Relaxed structures: ZrTiNbN3

Films of ZrTiNbN3 with (010) faces were cut to different thicknesses. Each has the bulk's composition, and bare surfaces. Indices refer to the conventional cell of the ordered crystal (Imm2). The in-plane lattice was held at the bulk's, and all atoms relaxed.

The (010) surface of ZrTiNbN3 (Imm2), 4.4 Å film, relaxed in r2SCAN (VASP):
12
Lattice="9.4271 0 0 0 3.1145 0 0 0 15.1969" pbc="T T F"
N 3.189 0 6.295
N 9.337 0 6.357
Zr 1.576 1.557 6.433
N 6.317 0 6.628
Nb 4.671 1.557 6.676
Ti 7.904 1.557 6.728
Ti 3.19 0 8.469
Nb 9.385 0 8.521
N 1.604 1.557 8.569
Zr 6.29 0 8.764
N 4.624 1.557 8.84
N 7.902 1.557 8.902

The (010) surface of ZrTiNbN3 (Imm2), 6.6 Å film, relaxed in r2SCAN (VASP):
18
Lattice="9.4271 0 0 0 3.1145 0 0 0 17.3938" pbc="T T F"
N 3.176 0 6.429
N 6.328 0 6.395
N 9.342 0 6.388
Zr 1.548 1.557 6.58
Nb 4.737 1.557 6.686
Ti 7.866 1.557 6.672
Ti 3.17 0 8.697
Zr 6.281 0 8.697
Nb 9.407 0 8.697
N 1.64 1.557 8.697
N 4.632 1.557 8.697
N 7.862 1.557 8.697
Nb 4.737 1.557 10.707
Ti 7.866 1.557 10.722
Zr 1.548 1.557 10.814
N 3.176 0 10.965
N 6.328 0 10.999
N 9.342 0 11.006

The (010) surface of ZrTiNbN3 (Imm2), 8.8 Å film, relaxed in r2SCAN (VASP):
24
Lattice="9.4271 0 0 0 3.1145 0 0 0 19.5907" pbc="T T F"
N 3.185 0 6.345
N 9.328 0 6.326
N 6.325 0 6.476
Zr 1.543 1.557 6.471
Ti 7.886 1.557 6.65
Nb 4.717 1.557 6.657
Ti 3.226 0 8.556
Nb 9.382 0 8.595
N 1.641 1.557 8.591
N 7.848 1.557 8.749
Zr 6.271 0 8.753
N 4.639 1.557 8.768
N 3.135 0 10.841
N 9.352 0 10.823
Zr 1.557 1.557 10.837
N 6.355 0 11
Nb 4.668 1.557 10.995
Ti 7.939 1.557 11.035
Nb 0.003 0 12.933
Ti 3.172 0 12.941
Zr 6.257 0 13.119
N 1.611 1.557 13.115
N 7.898 1.557 13.245
N 4.615 1.557 13.265
